Relaxed structures: Al2Se5

One point defect at a time was put into Al2Se5: Al vacancy; Se vacancy (3-fold site); Se vacancy (1-fold site). The perfect cell has 42 atoms. Its lattice was held, and the atoms relaxed.

A neutral Al vacancy in Al2Se5 (C2/m), 42-atom cell, spin-polarized, relaxed in r2SCAN+D3(BJ):
41
Lattice="-0.9318 5.6611 -7.2513 -0.9318 -5.6611 -7.2513 -12.7605 0 -0.1468" pbc="T T T"
Se -9.892 0 -13.618
Se -12.721 -1.887 -11.739
Se -12.721 1.887 -11.739
Al -2.407 -1.894 -11.642
Al -8.726 0 -11.594
Se -6.27 0 -11.633
Al -2.407 1.894 -11.642
Al -6.696 -1.986 -10.293
Al -13.153 0 -10.27
Al -6.696 1.986 -10.293
Se -9.154 -1.9 -10.161
Se -2.841 0 -10.173
Se -9.154 1.9 -10.161
Se -12.009 -3.758 -8.244
Se -5.602 -2.11 -8.193
Se -12.013 0 -8.23
Se -5.602 2.11 -8.193
Se -12.009 3.758 -8.244
Se -7.23 -3.898 -7.65
Se -7.23 3.898 -7.65
Se -0.945 -1.888 -7.269
Se -0.945 1.888 -7.269
Se -7.731 0 -7.159
Se -2.629 -3.789 -6.427
Se -2.659 0 -6.444
Se -2.629 3.789 -6.427
Se -8.969 -1.885 -6.319
Se -8.969 1.885 -6.319
Se -5.385 -1.852 -4.471
Se -11.827 0 -4.52
Se -5.385 1.852 -4.471
Al -1.51 0 -4.411
Al -7.74 -1.753 -4.255
Al -7.74 1.753 -4.255
Al -12.225 -1.869 -3.032
Al -12.225 1.869 -3.032
Se -1.913 -1.884 -2.928
Se -8.521 0 -2.885
Se -1.913 1.884 -2.928
Se -4.828 0 -1.046
Se -0.012 0 -0.003

A neutral Al vacancy in Al2Se5 (C2/m), 42-atom cell, spin-polarized, relaxed in rVV10:
41
Lattice="-0.9189 5.77 -7.3737 -0.9189 -5.77 -7.3737 -12.6955 0 -0.1349" pbc="T T T"
Se -9.867 0 -13.88
Se -12.626 -1.926 -11.951
Se -12.626 1.926 -11.951
Al -2.422 -1.931 -11.839
Al -8.711 0 -11.802
Se -6.218 0 -11.849
Al -2.422 1.931 -11.839
Al -13.035 0 -10.452
Al -6.624 -1.997 -10.44
Al -6.624 1.997 -10.44
Se -9.126 -1.928 -10.327
Se -2.831 0 -10.341
Se -9.126 1.928 -10.327
Se -11.897 -3.828 -8.38
Se -11.901 0 -8.365
Se -11.897 3.828 -8.38
Se -5.524 -2.05 -8.305
Se -5.524 2.05 -8.305
Se -7.172 -3.957 -7.684
Se -7.172 3.957 -7.684
Se -0.943 -1.922 -7.4
Se -0.943 1.922 -7.4
Se -7.576 0 -7.33
Se -2.698 0 -6.556
Se -2.666 -3.859 -6.541
Se -2.666 3.859 -6.541
Se -8.921 -1.916 -6.436
Se -8.921 1.916 -6.436
Se -11.758 0 -4.609
Se -5.317 -1.877 -4.474
Al -1.549 0 -4.479
Se -5.317 1.877 -4.474
Al -7.723 -1.793 -4.314
Al -7.723 1.793 -4.314
Al -12.127 -1.904 -3.088
Al -12.127 1.904 -3.088
Se -1.923 -1.924 -2.967
Se -1.923 1.924 -2.967
Se -8.507 0 -2.922
Se -4.766 0 -1.079
Se -0.018 0 -0.015

A neutral Se vacancy (3-fold site) in Al2Se5 (C2/m), 42-atom cell, relaxed in r2SCAN+D3(BJ):
41
Lattice="-0.9318 5.6611 -7.2513 -0.9318 -5.6611 -7.2513 -12.7605 0 -0.1468" pbc="T T T"
Se -9.916 0.005 -13.734
Se -12.77 -1.887 -11.754
Se -12.621 1.856 -11.809
Al -8.771 0.002 -11.702
Al -2.454 -1.887 -11.622
Se -6.329 0 -11.631
Al -2.295 2.105 -11.607
Al -13.161 0.023 -10.296
Se -9.222 -1.887 -10.231
Al -6.775 -1.887 -10.16
Se -2.826 0.118 -10.196
Se -9.206 1.891 -10.226
Al -6.763 1.884 -10.156
Se -12.225 3.774 -8.355
Se -12.045 -3.825 -8.251
Se -12.045 0.051 -8.251
Se -5.588 -1.887 -8.152
Se -5.578 1.899 -8.146
Se -1.027 -5.653 -7.254
Se -7.286 -3.772 -7.308
Se -0.962 -1.887 -7.253
Se -7.286 -0.002 -7.308
Se -1.027 1.879 -7.254
Se -7.257 3.774 -7.324
Se -8.962 -1.887 -6.487
Se -8.984 1.882 -6.483
Se -2.71 3.774 -6.381
Se -2.63 -3.694 -6.321
Se -2.63 -0.08 -6.321
Se -11.69 0.031 -4.558
Al -7.839 1.885 -4.45
Al -7.819 -1.887 -4.443
Se -5.373 -1.887 -4.368
Al -1.364 -0.218 -4.356
Se -5.398 1.887 -4.38
Al -12.334 -1.887 -3.215
Se -8.274 -0.004 -2.975
Al -12.23 1.864 -3.045
Al -5.831 0.003 -2.905
Se -1.894 1.769 -2.945
Se -4.646 -0.012 -0.894

A neutral Se vacancy (3-fold site) in Al2Se5 (C2/m), 42-atom cell, relaxed in rVV10:
41
Lattice="-0.9189 5.77 -7.3737 -0.9189 -5.77 -7.3737 -12.6955 0 -0.1349" pbc="T T T"
Se -9.899 0.002 -13.952
Se -12.672 -1.923 -11.959
Se -12.524 1.889 -12.015
Al -8.75 0.002 -11.879
Al -2.462 -1.923 -11.81
Se -6.265 -0.001 -11.831
Al -2.307 2.135 -11.796
Al -13.043 0.021 -10.47
Se -9.182 -1.923 -10.377
Se -9.161 1.927 -10.372
Al -6.692 -1.923 -10.33
Se -2.815 0.114 -10.348
Al -6.675 1.92 -10.325
Se -12.126 3.847 -8.509
Se -11.926 -3.892 -8.38
Se -11.926 0.046 -8.38
Se -5.501 -1.923 -8.28
Se -5.49 1.935 -8.273
Se -1.03 -5.761 -7.374
Se -7.236 -3.845 -7.421
Se -0.926 -1.923 -7.395
Se -7.236 -0.002 -7.421
Se -1.03 1.915 -7.374
Se -7.217 3.847 -7.432
Se -8.953 -1.923 -6.581
Se -8.98 1.921 -6.578
Se -2.74 3.847 -6.489
Se -2.658 -3.769 -6.43
Se -2.658 -0.077 -6.43
Se -11.605 0.034 -4.641
Al -7.809 -1.923 -4.495
Al -7.831 1.922 -4.505
Se -5.346 1.925 -4.458
Se -5.315 -1.923 -4.443
Al -1.388 -0.211 -4.422
Al -12.28 -1.923 -3.272
Al -12.124 1.902 -3.096
Se -8.242 -0.004 -2.998
Al -5.756 0.004 -2.952
Se -1.896 1.81 -2.974
Se -4.571 -0.011 -0.9
